Monoclinic RbMnPO4 from first principles

The starting structure is Materials Project mp-556338.

VASP relaxed the atoms and the lattice in PBE+U, with PBE PAW potentials (O, P, Mn_pv, Rb_sv), a 520 eV cutoff, Gaussian smearing of 0.05 eV, U = 3.9 eV on Mn d and 3×4×3 k-points along the computed cell's own vectors. r2SCAN was run once at that geometry, with no U, from the same starting spins. The spins are collinear and spin–orbit coupling is left out, so no moment has an orbital part. An atom's moment is the part within a sphere round it, so the atoms' moments needn't add up to the cell's. In a test, such moments on V to Ni lay typically 0.2 to 0.4 μB from measured ordered moments. In a test, a search of spin orders like the one below ended with antiparallel spins for three in four known antiferromagnets, and with parallel ones for seven in eight ferromagnets.

Computing times, on virtual CPUs of a shared Intel Xeon server
Method | k-points | Work | Runs | Total CPU time
PBE+U (VASP) | 3×4×3 | 1 cell of 28 atoms, relaxed | 6 | 4 h
r2SCAN (VASP) | 3×4×3 | 1 cell of 28 atoms, fixed geometry | 1 | 89 min
A total includes any relaxation, mostly from another method's geometry, and further runs for band edges, spin states, other properties or references, whose cells and meshes can differ.

The PBE+U formation energy is against the pure elements, each relaxed by the same method but with no U on Mn. It includes the fitted corrections of Wang et al. (2021) that the Materials Project uses: −0.687 eV for each O and −1.668 eV for each Mn. In a test on known compounds, such values lay typically 0.05 eV per atom from measured enthalpies, and over 0.18 in one case of ten. It doesn't show whether the crystal is stable against other compounds.

Net spin moment of the 28-atom cell: PBE+U gives 0.00 μB, r2SCAN gives 0.00 μB
Formation energy: PBE+U gives −2.601 eV/atom
Volume: PBE+U gives 16.82 Å³ per atom

In PBE+U the state given has antiparallel spins that cancel, and a gap at the computed k-points. Its spins started with sizes of 5 μB on Mn. The crystal was first relaxed from a start with parallel spins, and two other patterns of signs were then tried at that geometry. The lower lay 4 meV per atom of Mn below the first state, so it was relaxed in its turn and is the one given. The first had parallel spins, with a net moment of 20.00 μB for this cell. So small a difference leaves the true order open. The relaxation kept the symmetry of the atoms and their starting spins. Any distortions of under 0.02 Å were then averaged out.

The crystal is monoclinic (P21). Its 28-atom cell in fractional coordinates:
a, b, c = 9.106, 5.515, 9.378 Å; α, β, γ = 90°, 90.49°, 90°
O 0.2657 0.816 0.4241
O 0.7343 0.316 0.5759
O 0.192 0.1898 0.2817
O 0.808 0.6898 0.7183
O 0.7356 0.3247 0.9973
O 0.2644 0.8247 0.0027
O 0.3086 0.3786 0.9508
O 0.6914 0.8786 0.0492
O 0.5401 0.6214 0.6544
O 0.4599 0.1214 0.3456
O 0.8096 0.1571 0.2399
O 0.1904 0.6571 0.7601
O 0.2753 0.2322 0.5393
O 0.7247 0.7322 0.4607
O 0.9465 0.0134 0.0186
O 0.0535 0.5134 0.9814
P 0.2062 0.5995 0.9216
P 0.7938 0.0995 0.0784
P 0.7009 0.5901 0.6025
P 0.2991 0.0901 0.3975
Mn 0.3257 0.5876 0.5894
Mn 0.8398 0.6432 0.9351
Mn 0.6743 0.0876 0.4106
Mn 0.1602 0.1432 0.0649
Rb 0.0071 0.1204 0.6994
Rb 0.9929 0.6204 0.3006
Rb 0.4863 0.5902 0.188
Rb 0.5137 0.0902 0.812

Spin moments in μB, in the same order of atoms:
PBE+U: 0.02 −0.02 −0.02 0.02 0.02 −0.02 −0.02 0.02 0.02 −0.02 −0.02 0.02 0.02 −0.02 0.00 0.00 0.00 0.00 0.00 0.00 4.60 4.61 −4.60 −4.61 0.00 0.00 0.00 0.00
r2SCAN: 0.03 −0.03 −0.03 0.03 0.03 −0.03 −0.03 0.03 0.04 −0.04 −0.03 0.03 0.03 −0.03 0.00 0.01 0.00 0.00 0.00 0.00 4.51 4.53 −4.51 −4.53 0.00 0.00 0.00 0.00

The measured ordered moment of Mn is 4.21 μB at 2 K (Nénert et al., 2013; it includes the orbital moment), while PBE+U gives 4.61 μB.